Computed properties of Pb2BiVO6 (P4/mmm)

The starting structure is that of PbTiO3 (Pm-3m), with Ti replaced by equal parts of Bi and V in one ordered arrangement.

The geometry is from PBEsol (420 eV cutoff) under symmetry constraints. Single-point runs followed with r2SCAN. Values from the machine-learned potential MACE-MPA-0 follow a separate relaxation.

Computing times, on virtual CPUs of a shared Intel Xeon (Granite Rapids) server
Method | k-points | One run
PBEsol | 8×8×4 | 3.2 min on 1 CPU
r2SCAN | 8×8×4 | 2.8 min on 2 CPUs
HSE06 | 4×4×2 | 3.8 min on 2 CPUs
MACE-MPA-0 | n/a | 1 s on 1 CPU
One run is the wall time to compute the 10-atom cell from scratch, at fixed geometry with those k-points, plus any analysis of its bands, orbitals and charges, which differs between methods.

A machine-learned potential finds that this structure, once disturbed, distorts and gains at least 187 meV per atom. The density of states is a broadened average over interpolated bands, and can be 20% or more from the value at the Fermi level itself. Bulk Pb2BiVO6 was computed with parallel spins. At its relaxed geometry under PBEsol, the lower of two antiparallel starts ends about 50 meV per magnetic atom lower, so the moment, gap and stability given are not the ground state's.

data_Pb2BiVO6
_symmetry_space_group_name_H-M 'P4/mmm'
_symmetry_Int_Tables_number 123
_cell_length_a 4.157
_cell_length_b 4.157
_cell_length_c 8.117
_cell_angle_alpha 90
_cell_angle_beta 90
_cell_angle_gamma 90
loop_
_atom_site_label
_atom_site_fract_x
_atom_site_fract_y
_atom_site_fract_z
O1 0 0.5 0
O2 0.5 0.5 0.2203
O3 0 0.5 0.5
V1 0.5 0.5 0
Pb1 0 0 0.2127
Bi1 0.5 0.5 0.5

Property | Method and value
Formation energy (eV/atom) | PBEsol gives −1.368
Spin moment per atom (μB) | PBEsol gives 0.10, r2SCAN gives 0.10
Volume per atom (Å³) | PBEsol gives 14.03, MACE-MPA-0 gives 14.77
Density of states at E_F (states/eV per atom) | PBEsol gives 0.17, r2SCAN gives 0.06

It has no band gap in PBEsol, and the states at the Fermi level are mainly V d and O p.

At 0 K, MACE-MPA-0 finds it unstable, with imaginary vibration at the zone centre (down to 148i cm⁻¹).